Relaxed structures: Ni2PO5

In Ni2PO5, one P atom in 4 was replaced by C, S or As. All runs used one cell of 32 atoms, in which the atoms and the lattice relaxed.

Ni2PO5 (Fddd), spin-polarized, relaxed in HSE06 (doubtful: the cells may be in different spin or electronic states, so their differences needn't come from the stated change):
{"group": "Fddd", "origin": 2, "cell": {"a": 7.464, "b": 7.496, "c": 11.863}, "sites": [["Ni", "16d", 0, 0, 0.5], ["O", "8b", 0.125, 0.125, 0.625], ["O", "32h", 0.0032, 0.0031, 0.1945], ["P", "8a", 0.125, 0.125, 0.125]]}

C substituting for P in Ni2PO5 (Fddd), 1 in 4, spin-polarized, relaxed in PBEsol:
32
Lattice="2.6281 2.6284 -5.7853 -2.6284 -2.6281 -5.7853 -5.1769 5.1769 -0.0003" pbc="T T T"
O -3.906 2.61 -9.488
O -1.27 2.568 -9.489
O 0.049 1.294 -7.858
O -5.227 3.884 -7.86
Ni -3.906 0.048 -7.202
Ni -1.326 0.074 -7.194
Ni -3.851 5.104 -7.194
Ni -1.271 5.13 -7.202
O -2.623 -1.31 -6.585
O -2.598 1.416 -6.55
O -2.579 3.759 -6.551
O -2.554 6.486 -6.584
O 0 0 -5.785
C -2.589 2.588 -5.785
O -6.487 2.554 -4.986
O -3.761 2.579 -5.021
O -1.418 2.598 -5.019
O 1.309 2.624 -4.987
Ni -5.13 1.271 -4.369
Ni -0.073 1.326 -4.376
Ni -5.103 3.851 -4.377
Ni -0.047 3.906 -4.369
O -1.293 -0.049 -3.711
O -3.883 5.227 -3.712
P -2.592 -0.036 -2.893
O -5.138 2.51 -2.893
O -0.039 2.667 -2.893
P -2.584 5.213 -2.893
O -2.567 1.271 -2.083
O -2.61 3.908 -2.082
P 0 0 0
O -2.589 2.588 0

C substituting for P in Ni2PO5 (Fddd), 1 in 4, spin-polarized, relaxed in r2SCAN:
32
Lattice="2.6318 2.6317 -5.8282 -2.6317 -2.6318 -5.8282 -5.1849 5.1849 0.0001" pbc="T T T"
O -3.927 2.617 -9.552
O -1.258 2.567 -9.552
O 0.054 1.311 -7.912
O -5.239 3.874 -7.913
Ni -3.912 0.043 -7.259
Ni -1.272 5.141 -7.259
Ni -1.327 0.069 -7.249
Ni -3.857 5.115 -7.248
O -2.628 -1.331 -6.638
O -2.603 1.427 -6.599
O -2.582 3.758 -6.599
O -2.557 6.515 -6.637
O 0 0 -5.828
C -2.592 2.593 -5.828
O -3.757 2.582 -5.057
O -1.427 2.603 -5.057
O -6.516 2.557 -5.018
O 1.33 2.628 -5.019
Ni -5.142 1.272 -4.397
Ni -0.07 1.327 -4.408
Ni -5.115 3.858 -4.408
Ni -0.043 3.912 -4.397
O -1.311 -0.054 -3.743
O -3.874 5.239 -3.744
P -2.593 -0.039 -2.914
O -5.15 2.518 -2.914
O -0.035 2.667 -2.914
P -2.592 5.224 -2.914
O -2.568 1.258 -2.105
O -2.617 3.927 -2.104
P 0 0 0
O -2.592 2.592 0

S substituting for P in Ni2PO5 (Fddd), 1 in 4, spin-polarized, relaxed in PBEsol:
{"group": "C222", "cell": {"a": 7.502, "b": 11.75, "c": 7.483}, "sites": [["Ni", "8l", 0.1221, 0.1257, 0.3735], ["Ni", "8l", 0.1265, 0.3739, 0.1216], ["O", "2b", 0, 0.5, 0], ["O", "2d", 0, 0, 0.5], ["O", "4k", 0.25, 0.25, 0.25], ["O", "8l", 0.1167, 0.4304, 0.383], ["O", "8l", 0.1242, 0.0689, 0.1242], ["O", "8l", 0.1254, 0.3192, 0.8712], ["O", "8l", 0.1283, 0.1796, 0.6246], ["P", "2a", 0, 0, 0], ["P", "4k", 0.25, 0.25, 0.7486], ["S", "2c", 0, 0.5, 0.5]]}

S substituting for P in Ni2PO5 (Fddd), 1 in 4, spin-polarized, relaxed in r2SCAN:
{"group": "C222", "cell": {"a": 7.516, "b": 11.832, "c": 7.5}, "sites": [["Ni", "8l", 0.1216, 0.1256, 0.3735], ["Ni", "8l", 0.1263, 0.3739, 0.1213], ["O", "2b", 0, 0.5, 0], ["O", "2d", 0, 0, 0.5], ["O", "4k", 0.25, 0.25, 0.2504], ["O", "8l", 0.1153, 0.4308, 0.3844], ["O", "8l", 0.1226, 0.0689, 0.1226], ["O", "8l", 0.1268, 0.319, 0.8694], ["O", "8l", 0.1301, 0.1795, 0.6259], ["P", "2a", 0, 0, 0], ["P", "4k", 0.25, 0.25, 0.7483], ["S", "2c", 0, 0.5, 0.5]]}

As substituting for P in Ni2PO5 (Fddd), 1 in 4, spin-polarized, relaxed in PBEsol:
32
Lattice="2.674 2.6737 -5.8609 -2.6737 -2.674 -5.8609 -5.3196 5.3196 0.0003" pbc="T T T"
Ni -2.62 1.334 -10.243
Ni -2.699 3.985 -10.242
O -4.008 2.645 -9.602
O -1.313 2.674 -9.6
O -2.689 5.362 -8.791
O -0.004 1.357 -7.976
O -5.315 3.96 -7.973
Ni -1.317 -0.047 -7.336
Ni -4.002 5.366 -7.336
O -2.671 -1.373 -6.687
O -2.664 1.202 -6.717
O -2.656 4.121 -6.712
O -2.648 6.695 -6.689
O 0 0 -5.861
As -2.659 2.66 -5.861
O -6.692 2.648 -5.035
O -4.118 2.655 -5.005
O -1.198 2.663 -5.01
O 1.376 2.671 -5.032
Ni 0.047 1.317 -4.386
Ni -5.366 4.002 -4.385
O -1.359 0.004 -3.748
O -3.962 5.315 -3.746
P -2.671 -0.004 -2.93
O 0.043 2.63 -2.931
P -2.65 5.323 -2.93
O -2.674 1.311 -2.12
O -2.645 4.006 -2.122
Ni -1.334 2.62 -1.479
Ni -3.986 2.699 -1.479
P 0.001 0.001 0
O -2.66 2.66 0

As substituting for P in Ni2PO5 (Fddd), 1 in 4, spin-polarized, relaxed in r2SCAN:
32
Lattice="2.6723 2.6721 -5.9116 -2.6721 -2.6723 -5.9116 -5.3292 5.3292 0.0002" pbc="T T T"
Ni -2.624 1.336 -10.332
Ni -2.705 3.992 -10.331
O -4.03 2.651 -9.686
O -1.299 2.678 -9.686
O -0.007 1.374 -8.045
O -5.322 3.955 -8.044
Ni -1.32 -0.045 -7.4
Ni -4.009 5.374 -7.4
O -2.664 1.239 -6.782
O -2.665 4.091 -6.781
O -2.671 -1.385 -6.742
O -2.658 6.715 -6.743
O 0 0 -5.912
As -2.664 2.665 -5.911
O -6.714 2.658 -5.081
O 1.386 2.671 -5.08
O -4.09 2.665 -5.041
O -1.238 2.664 -5.042
Ni 0.045 1.32 -4.423
Ni -5.374 4.009 -4.423
O -1.374 0.007 -3.779
O -3.955 5.322 -3.778
P -2.672 0 -2.956
O 0.042 2.629 -2.956
O -5.372 2.699 -2.955
P -2.657 5.329 -2.956
O -2.678 1.299 -2.137
O -2.651 4.03 -2.137
Ni -1.336 2.624 -1.492
Ni -3.993 2.705 -1.491
P 0 0 0
O -2.665 2.665 0
